Relaxed structures: Ta2RuSi2

In Ta2RuSi2, one Ru atom in 6 was replaced by Cu or Ag. All runs used one cell of 30 atoms, in which the atoms and the lattice relaxed.

Ta2RuSi2 (C2/m), relaxed in r2SCAN+D3(BJ)-ATM:
{"group": "C2/m", "cell": {"a": 8.555, "b": 8.554, "c": 4.051, "beta": 90.01}, "sites": [["Ru", "4f", 0.25, 0.25, 0.5], ["Si", "4h", 0, 0.138, 0.5], ["Si", "4i", 0.138, 0.5, 0.4997], ["Ta", "4g", 0, 0.3394, 0], ["Ta", "4i", 0.1605, 0, 0.0003]]}

Cu substituting for Ru in Ta2RuSi2 (C2/m), 1 in 6, relaxed in r2SCAN:
{"group": "P-1", "cell": {"a": 7.275, "b": 7.287, "c": 9.536, "alpha": 71.57, "beta": 71.56, "gamma": 73.01}, "sites": [["Cu", "1b", 0, 0, 0.5], ["Ru", "1h", 0.5, 0.5, 0.5], ["Ru", "2i", 0.1688, 0.1679, 0.8352], ["Ru", "2i", 0.3265, 0.3267, 0.1721], ["Si", "2i", 0.1187, 0.6173, 0.2419], ["Si", "2i", 0.1363, 0.3617, 0.0008], ["Si", "2i", 0.2036, 0.9683, 0.6685], ["Si", "2i", 0.2128, 0.7075, 0.422], ["Si", "2i", 0.4558, 0.9564, 0.9065], ["Si", "2i", 0.4749, 0.6966, 0.6656], ["Ta", "2i", 0.1168, 0.6184, 0.7196], ["Ta", "2i", 0.1593, 0.3289, 0.5045], ["Ta", "2i", 0.164, 0.9911, 0.1698], ["Ta", "2i", 0.2241, 0.718, 0.943], ["Ta", "2i", 0.4363, 0.9425, 0.3945], ["Ta", "2i", 0.4959, 0.6673, 0.1628]]}

Cu substituting for Ru in Ta2RuSi2 (C2/m), 1 in 6, relaxed in PBEsol:
{"group": "P-1", "cell": {"a": 7.256, "b": 7.265, "c": 9.487, "alpha": 72.06, "beta": 72.05, "gamma": 72.67}, "sites": [["Cu", "1b", 0, 0, 0.5], ["Ru", "1h", 0.5, 0.5, 0.5], ["Ru", "2i", 0.1684, 0.1671, 0.8348], ["Ru", "2i", 0.3286, 0.3282, 0.1709], ["Si", "2i", 0.1199, 0.6186, 0.2417], ["Si", "2i", 0.1374, 0.3618, 0.0007], ["Si", "2i", 0.1997, 0.9689, 0.6677], ["Si", "2i", 0.2123, 0.7101, 0.4235], ["Si", "2i", 0.4553, 0.9548, 0.9074], ["Si", "2i", 0.4733, 0.6958, 0.6663], ["Ta", "2i", 0.1171, 0.6128, 0.7216], ["Ta", "2i", 0.1618, 0.3323, 0.5044], ["Ta", "2i", 0.1662, 0.992, 0.1673], ["Ta", "2i", 0.2213, 0.7201, 0.9425], ["Ta", "2i", 0.4425, 0.9425, 0.3934], ["Ta", "2i", 0.496, 0.6692, 0.1652]]}

Cu substituting for Ru in Ta2RuSi2 (C2/m), 1 in 6, relaxed in r2SCAN+D3(BJ)-ATM:
{"group": "P-1", "cell": {"a": 7.258, "b": 7.269, "c": 9.522, "alpha": 71.29, "beta": 71.3, "gamma": 73.17}, "sites": [["Cu", "1b", 0, 0, 0.5], ["Ru", "1h", 0.5, 0.5, 0.5], ["Ru", "2i", 0.169, 0.1684, 0.835], ["Ru", "2i", 0.3264, 0.3265, 0.1721], ["Si", "2i", 0.1185, 0.6169, 0.2421], ["Si", "2i", 0.1359, 0.3618, 0.0009], ["Si", "2i", 0.2043, 0.9682, 0.6686], ["Si", "2i", 0.2128, 0.7071, 0.4216], ["Si", "2i", 0.4559, 0.9568, 0.9066], ["Si", "2i", 0.4749, 0.697, 0.6654], ["Ta", "2i", 0.1167, 0.6193, 0.7188], ["Ta", "2i", 0.1595, 0.3281, 0.5044], ["Ta", "2i", 0.1632, 0.9912, 0.1703], ["Ta", "2i", 0.2246, 0.718, 0.9434], ["Ta", "2i", 0.4352, 0.9423, 0.3943], ["Ta", "2i", 0.4963, 0.6666, 0.1626]]}

Ag substituting for Ru in Ta2RuSi2 (C2/m), 1 in 6, relaxed in r2SCAN:
{"group": "P-1", "cell": {"a": 7.314, "b": 7.325, "c": 9.636, "alpha": 69.82, "beta": 69.84, "gamma": 74.09}, "sites": [["Ag", "1e", 0.5, 0.5, 0], ["Ru", "1a", 0, 0, 0], ["Ru", "2i", 0.1764, 0.1753, 0.3284], ["Ru", "2i", 0.331, 0.3296, 0.6606], ["Si", "2i", 0.1126, 0.6171, 0.7433], ["Si", "2i", 0.1395, 0.3656, 0.4964], ["Si", "2i", 0.1958, 0.7174, 0.9182], ["Si", "2i", 0.1999, 0.9782, 0.1657], ["Si", "2i", 0.4588, 0.9584, 0.4061], ["Si", "2i", 0.4674, 0.7131, 0.1738], ["Ta", "2i", 0.1134, 0.6258, 0.2184], ["Ta", "2i", 0.1641, 0.9975, 0.6617], ["Ta", "2i", 0.1737, 0.3368, 0.9901], ["Ta", "2i", 0.2174, 0.7272, 0.445], ["Ta", "2i", 0.4326, 0.9394, 0.8938], ["Ta", "2i", 0.4871, 0.6586, 0.6697]]}

Ag substituting for Ru in Ta2RuSi2 (C2/m), 1 in 6, relaxed in PBEsol:
{"group": "P-1", "cell": {"a": 7.287, "b": 7.289, "c": 9.532, "alpha": 71.76, "beta": 71.73, "gamma": 72.88}, "sites": [["Ag", "1b", 0, 0, 0.5], ["Ru", "1h", 0.5, 0.5, 0.5], ["Ru", "2i", 0.1681, 0.1681, 0.8376], ["Ru", "2i", 0.3267, 0.3264, 0.1715], ["Si", "2i", 0.1191, 0.6159, 0.2408], ["Si", "2i", 0.1358, 0.3616, 0.0029], ["Si", "2i", 0.2075, 0.9671, 0.6738], ["Si", "2i", 0.218, 0.7008, 0.4198], ["Si", "2i", 0.4571, 0.9556, 0.9062], ["Si", "2i", 0.4771, 0.6949, 0.6666], ["Ta", "2i", 0.124, 0.6074, 0.722], ["Ta", "2i", 0.1622, 0.3319, 0.5079], ["Ta", "2i", 0.1641, 0.9896, 0.164], ["Ta", "2i", 0.2233, 0.7182, 0.9429], ["Ta", "2i", 0.4458, 0.9371, 0.3939], ["Ta", "2i", 0.4964, 0.67, 0.1629]]}

Ag substituting for Ru in Ta2RuSi2 (C2/m), 1 in 6, relaxed in r2SCAN+D3(BJ)-ATM:
{"group": "P-1", "cell": {"a": 7.297, "b": 7.305, "c": 9.614, "alpha": 69.73, "beta": 69.75, "gamma": 74.15}, "sites": [["Ag", "1e", 0.5, 0.5, 0], ["Ru", "1a", 0, 0, 0], ["Ru", "2i", 0.1763, 0.1753, 0.3285], ["Ru", "2i", 0.3308, 0.3299, 0.6608], ["Si", "2i", 0.1126, 0.6173, 0.7434], ["Si", "2i", 0.1391, 0.3658, 0.4965], ["Si", "2i", 0.1961, 0.7173, 0.9181], ["Si", "2i", 0.2, 0.9778, 0.1658], ["Si", "2i", 0.4587, 0.9582, 0.4063], ["Si", "2i", 0.4672, 0.713, 0.1739], ["Ta", "2i", 0.114, 0.6252, 0.218], ["Ta", "2i", 0.1638, 0.9979, 0.6617], ["Ta", "2i", 0.1738, 0.3367, 0.9904], ["Ta", "2i", 0.2175, 0.7273, 0.4453], ["Ta", "2i", 0.4329, 0.9393, 0.8936], ["Ta", "2i", 0.4878, 0.6585, 0.6698]]}
